Relaxed structures: In5NAs4

In In5NAs4, a fraction x of the In atoms was replaced by Al. Every composition used one cell of 10 atoms with 5 of these sites, and the atoms and the lattice relaxed.

In5NAs4 (Imm2), relaxed in SCAN+rVV10 (VASP):
{"group": "Imm2", "cell": {"a": 4.131, "b": 20.915, "c": 5.774}, "sites": [["As", "4d", 0, 0.0925, 0.2434], ["As", "4d", 0, 0.3084, 0.253], ["In", "2a", 0, 0, 0.9318], ["In", "4d", 0, 0.2019, 0.0223], ["In", "4d", 0, 0.4172, 0.0175], ["N", "2b", 0, 0.5, 0.2458]]}

In5NAs4 (Imm2), relaxed in r2SCAN+rVV10 (our DFT code):
{"group": "Imm2", "cell": {"a": 4.134, "b": 20.92, "c": 5.79}, "sites": [["As", "4d", 0, 0.0921, 0.244], ["As", "4d", 0, 0.308, 0.2524], ["In", "2a", 0, 0, 0.9306], ["In", "4d", 0, 0.2012, 0.0221], ["In", "4d", 0, 0.4168, 0.0184], ["N", "2b", 0, 0.5, 0.2455]]}

In5NAs4 (Imm2), relaxed in vdW-DF-C09 (SIESTA):
{"group": "Imm2", "cell": {"a": 4.175, "b": 21.11, "c": 5.851}, "sites": [["As", "4d", 0, 0.0923, 0.2441], ["As", "4d", 0, 0.3083, 0.2519], ["In", "2a", 0, 0, 0.9315], ["In", "4d", 0, 0.2013, 0.0218], ["In", "4d", 0, 0.4171, 0.0178], ["N", "2b", 0, 0.5, 0.2471]]}

Al2In3NAs4 (Cm), relaxed in PBEsol (our DFT code):
{"group": "Cm", "cell": {"a": 20.816, "b": 4.028, "c": 5.627, "beta": 104.74}, "sites": [["Al", "2a", 0.2035, 0, 0.185], ["Al", "2a", 0.4179, 0, 0.3921], ["As", "2a", 0.098, 0, 0.8695], ["As", "2a", 0.1922, 0.5, 0.4161], ["As", "2a", 0.3095, 0, 0.0756], ["As", "2a", 0.4089, 0.5, 0.6343], ["In", "2a", 0.0825, 0.5, 0.5686], ["In", "2a", 0.2988, 0.5, 0.7775], ["In", "2a", 0.496, 0.5, 0.067], ["N", "2a", 0.4927, 0, 0.2642]]}

Al2In3NAs4 (Cm), relaxed in r2SCAN+rVV10 (our DFT code):
{"group": "Cm", "cell": {"a": 20.781, "b": 4.025, "c": 5.626, "beta": 104.71}, "sites": [["Al", "2a", 0.2034, 0, 0.1857], ["Al", "2a", 0.4174, 0, 0.3917], ["As", "2a", 0.0983, 0, 0.8695], ["As", "2a", 0.1926, 0.5, 0.4161], ["As", "2a", 0.3092, 0, 0.0758], ["As", "2a", 0.409, 0.5, 0.6336], ["In", "2a", 0.0827, 0.5, 0.5685], ["In", "2a", 0.299, 0.5, 0.7783], ["In", "2a", 0.4961, 0.5, 0.066], ["N", "2a", 0.4923, 0, 0.2648]]}

Al2In3NAs4 (Cm), relaxed in HSE06 (our DFT code):
{"group": "Cm", "cell": {"a": 20.829, "b": 4.035, "c": 5.648, "beta": 104.76}, "sites": [["Al", "2a", 0.2033, 0, 0.186], ["Al", "2a", 0.4178, 0, 0.3914], ["As", "2a", 0.0981, 0, 0.8691], ["As", "2a", 0.1926, 0.5, 0.4164], ["As", "2a", 0.3091, 0, 0.0751], ["As", "2a", 0.4088, 0.5, 0.6337], ["In", "2a", 0.0827, 0.5, 0.5688], ["In", "2a", 0.299, 0.5, 0.7787], ["In", "2a", 0.496, 0.5, 0.0653], ["N", "2a", 0.4926, 0, 0.2655]]}

Al3In2NAs4 (Imm2), relaxed in PBEsol (our DFT code):
{"group": "Imm2", "cell": {"a": 3.892, "b": 20.125, "c": 5.547}, "sites": [["Al", "2a", 0, 0, 0.0777], ["Al", "4d", 0, 0.2002, 0.9778], ["As", "4d", 0, 0.0917, 0.7825], ["As", "4d", 0, 0.3012, 0.7363], ["In", "4d", 0, 0.4141, 0.9762], ["N", "2b", 0, 0.5, 0.7266]]}

Al3In2NAs4 (Imm2), relaxed in SCAN+rVV10 (VASP):
{"group": "Imm2", "cell": {"a": 3.887, "b": 20.067, "c": 5.543}, "sites": [["Al", "2a", 0, 0, 0.9243], ["Al", "4d", 0, 0.2001, 0.0212], ["As", "4d", 0, 0.0919, 0.2176], ["As", "4d", 0, 0.3007, 0.2643], ["In", "4d", 0, 0.4135, 0.023], ["N", "2b", 0, 0.5, 0.2733]]}

Al3In2NAs4 (Imm2), relaxed in r2SCAN+rVV10 (our DFT code):
{"group": "Imm2", "cell": {"a": 3.888, "b": 20.084, "c": 5.55}, "sites": [["Al", "2a", 0, 0, 0.9261], ["Al", "4d", 0, 0.2002, 0.0204], ["As", "4d", 0, 0.0921, 0.2175], ["As", "4d", 0, 0.3007, 0.2637], ["In", "4d", 0, 0.4137, 0.0238], ["N", "2b", 0, 0.5, 0.2734]]}

Al3In2NAs4 (Imm2), relaxed in HSE06 (our DFT code):
{"group": "Imm2", "cell": {"a": 3.9, "b": 20.129, "c": 5.566}, "sites": [["Al", "2a", 0, 0, 0.9262], ["Al", "4d", 0, 0.2002, 0.0205], ["As", "4d", 0, 0.0921, 0.2182], ["As", "4d", 0, 0.3008, 0.264], ["In", "4d", 0, 0.4138, 0.0238], ["N", "2b", 0, 0.5, 0.2707]]}

Al3In2NAs4 (Imm2), relaxed in vdW-DF-C09 (SIESTA):
{"group": "Imm2", "cell": {"a": 3.929, "b": 20.297, "c": 5.593}, "sites": [["Al", "2a", 0, 0, 0.0761], ["Al", "4d", 0, 0.2003, 0.9786], ["As", "4d", 0, 0.0919, 0.7823], ["As", "4d", 0, 0.3013, 0.7371], ["In", "4d", 0, 0.4142, 0.9765], ["N", "2b", 0, 0.5, 0.7247]]}

Al4InNAs4 (Imm2), relaxed in r2SCAN+rVV10 (our DFT code):
{"group": "Imm2", "cell": {"a": 3.925, "b": 19.369, "c": 5.458}, "sites": [["Al", "4d", 0, 0.203, 0.9827], ["Al", "4d", 0, 0.418, 0.9787], ["As", "4d", 0, 0.0977, 0.7392], ["As", "4d", 0, 0.3088, 0.7417], ["In", "2a", 0, 0, 0.0711], ["N", "2b", 0, 0.5, 0.7946]]}

Al4InNAs4 (Imm2), relaxed in HSE06 (our DFT code):
{"group": "Imm2", "cell": {"a": 3.932, "b": 19.407, "c": 5.475}, "sites": [["Al", "4d", 0, 0.203, 0.0174], ["Al", "4d", 0, 0.4183, 0.0215], ["As", "4d", 0, 0.0976, 0.2603], ["As", "4d", 0, 0.3088, 0.2584], ["In", "2a", 0, 0, 0.9286], ["N", "2b", 0, 0.5, 0.2061]]}

Al5NAs4 (Imm2), relaxed in SCAN+rVV10 (VASP):
{"group": "Imm2", "cell": {"a": 3.814, "b": 19.347, "c": 5.309}, "sites": [["Al", "2a", 0, 0, 0.9227], ["Al", "4d", 0, 0.2007, 0.0223], ["Al", "4d", 0, 0.4203, 0.0257], ["As", "4d", 0, 0.091, 0.2459], ["As", "4d", 0, 0.309, 0.2505], ["N", "2b", 0, 0.5, 0.2385]]}

Al5NAs4 (Imm2), relaxed in r2SCAN+rVV10 (our DFT code):
{"group": "Imm2", "cell": {"a": 3.817, "b": 19.362, "c": 5.309}, "sites": [["Al", "2a", 0, 0, 0.9234], ["Al", "4d", 0, 0.2007, 0.022], ["Al", "4d", 0, 0.4202, 0.0258], ["As", "4d", 0, 0.0911, 0.2459], ["As", "4d", 0, 0.3089, 0.2503], ["N", "2b", 0, 0.5, 0.2385]]}

Al5NAs4 (Imm2), relaxed in vdW-DF-C09 (SIESTA):
{"group": "Imm2", "cell": {"a": 3.854, "b": 19.573, "c": 5.352}, "sites": [["Al", "2a", 0, 0, 0.0793], ["Al", "4d", 0, 0.2008, 0.9762], ["Al", "4d", 0, 0.4205, 0.9749], ["As", "4d", 0, 0.0908, 0.7546], ["As", "4d", 0, 0.3095, 0.7499], ["N", "2b", 0, 0.5, 0.7596]]}
